Magnetic moments of Tl2Cr3VO8 (R-3m)

The starting structure is that of V2AlO4 (R-3m), with the V on one of its sites replaced by Cr, and Al replaced by Tl.

Method
VASP relaxed the atoms and the lattice in PBE+U, with PBE PAW potentials (O, V_pv, Cr_pv, Tl_d), a 520 eV cutoff, Gaussian smearing of 0.05 eV, U = 3.25 eV on V d, U = 3.7 eV on Cr d and 5×5×5 k-points along the computed cell's own vectors. r2SCAN was run once at that geometry, with no U, from the same starting spins. Its potential for Cr has the 3p shell in the core. The spins are collinear and spin–orbit coupling is left out, so no moment has an orbital part. An atom's moment is the part within a sphere round it, so the atoms' moments needn't add up to the cell's. In a test, such moments on V to Ni lay typically 0.2 to 0.4 μB from measured ordered moments. In a test, a search of spin orders like the one below ended with antiparallel spins for three in four known antiferromagnets, and with parallel ones for seven in eight ferromagnets.

Computing times, on virtual CPUs of a shared server
Method | k-points | Work | Runs | Total CPU time
PBE+U (VASP) | 5×5×5 | 1 cell of 14 atoms, relaxed | 6 | 4.8 h
r2SCAN (VASP) | 5×5×5 | 1 cell of 14 atoms, fixed geometry | 1 | 31 min
A total includes any relaxation, mostly from another method's geometry, and further runs for band edges, spin states, other properties or references, whose cells and meshes can differ.

In a metal, r2SCAN tends to overstate moments. The PBE+U formation energy is against the pure elements, each relaxed by the same method but with no U on V or Cr. It includes the fitted corrections of Wang et al. (2021) that the Materials Project uses: −0.687 eV for each O, −1.700 eV for each V and −1.999 eV for each Cr. In a test on known compounds, such values lay typically 0.05 eV per atom from measured enthalpies, and over 0.18 in one case of ten. It doesn't show whether the crystal is stable against other compounds.

Structure
The crystal is trigonal (R-3m). Its 14-atom cell in POSCAR format:
Tl2Cr3VO8
1.0
3.1707 1.8306 5.228
-3.1707 1.8306 5.228
0 -3.6612 5.228
O V Cr Tl
8 1 3 2
Direct
0.1835 0.7706 0.7706
0.2294 0.2294 0.8165
0.2294 0.8165 0.2294
0.2271 0.2271 0.2271
0.7706 0.7706 0.1835
0.8165 0.2294 0.2294
0.7706 0.1835 0.7706
0.7729 0.7729 0.7729
0 0 0
0 0.5 0
0.5 0 0
0 0 0.5
0.626 0.626 0.626
0.374 0.374 0.374

Spin moments in μB, in the same order of atoms:
PBE+U: −0.01 −0.01 −0.01 0.00 −0.01 −0.01 −0.01 0.00 1.99 3.07 3.07 3.07 0.14 0.14
r2SCAN: 0.02 0.02 0.02 0.03 0.02 0.02 0.02 0.03 1.97 3.01 3.01 3.01 0.16 0.16

Results
Net spin moment of the 14-atom cell: PBE+U gives 11.99 μB, r2SCAN gives 12.02 μB
Formation energy: PBE+U gives −1.923 eV/atom
Volume: PBE+U gives 13.00 Å³ per atom

In PBE+U the state given has parallel spins, and no gap or one of under 0.1 eV. Its spins started with sizes of 3 μB on V and 4 μB on Cr. The crystal was first relaxed from a start with parallel spins, and two other patterns of signs were then tried at that geometry. The first state is the one given. The nearest other had antiparallel spins that cancel, and lay 12 meV per atom of Cr or V above it. An order that wasn't tried may lie lower. The relaxation kept the symmetry of the atoms and their starting spins. Any distortions of under 0.02 Å were then averaged out.